Monoclinic SnSiO4 from first principles

The starting structure is that of SnO2 (Pbcn), with 1/2 of the Sn replaced by Si in one ordered arrangement.

The geometry is from r2SCAN (our DFT code, 500 eV cutoff) under symmetry constraints. Single-point runs followed with the hybrid HSE06 (VASP).

Computing times, on virtual CPUs of a shared AMD EPYC server
Method | k-points | One run
r2SCAN (our DFT code) | 5×5×5 | 35 s on 1 CPU
r2SCAN (VASP) | 5×5×5 | not given
r2SCAN+rVV10 (our DFT code) | 5×5×5 | 18 s on 1 CPU
TASK (VASP) | 5×5×5 | not given
HSE06 (VASP) | 3×3×3 | not given
One run is the wall time to compute the 12-atom cell from scratch, at fixed geometry with those k-points, plus any analysis of its bands, orbitals and charges, which differs between methods.

For the thermal conductivity, force constants were fitted to randomly displaced supercells, with k-meshes of their own, for the phonons' Boltzmann equation with three-phonon, four-phonon and isotope scattering. The crystal is perfect, ordered and at its 0 K volume, and conduction and scattering by electrons are left out. With r2SCAN or PBEsol, half of about 90 measured crystals came within a fifth and nine in ten within a factor of 2, not counting the softest and most anharmonic, for which no value is given. A random alloy can conduct several times less than an ordered one, and tens of times less if its masses differ widely. A learned potential lacks long-range dipole forces, and is typically 10 to 25% from DFT.

The crystal is monoclinic (P2/c). Its primitive cell in POSCAR format:
SnSiO4
1.0
4.4643 0 0.1328
0 5.3707 0
0.1473 0 4.8178
O Si Sn
8 2 2
Direct
0.7091 0.5966 0.0563
0.2513 0.8699 0.8924
0.7487 0.8699 0.6076
0.2909 0.5966 0.4437
0.7091 0.4034 0.5563
0.2513 0.1301 0.3924
0.7487 0.1301 0.1076
0.2909 0.4034 0.9437
0.5 0.6468 0.75
0.5 0.3532 0.25
0 0.8192 0.25
0 0.1808 0.75

Property | Method and value
Band gap (eV) | r2SCAN gives 3.49, HSE06 gives 4.62
Formation energy (eV/atom) | r2SCAN gives −2.304
Volume per atom (Å³) | r2SCAN gives 9.62
Mean lattice thermal conductivity at 300 K (W/(m K)) | r2SCAN gives 20.9

In r2SCAN the gap is indirect; the valence edge is mainly O p; the conduction edge is mainly Sn s and O s. The force field rigid-ion Morse disagrees on the volume per atom, giving 10.33 Å³. The machine-learned potential PET-OMat-S disagrees on the mean lattice thermal conductivity at 300 K, giving 15.6 W/(m K).

At 0 K, r2SCAN finds no imaginary vibration at the zone centre.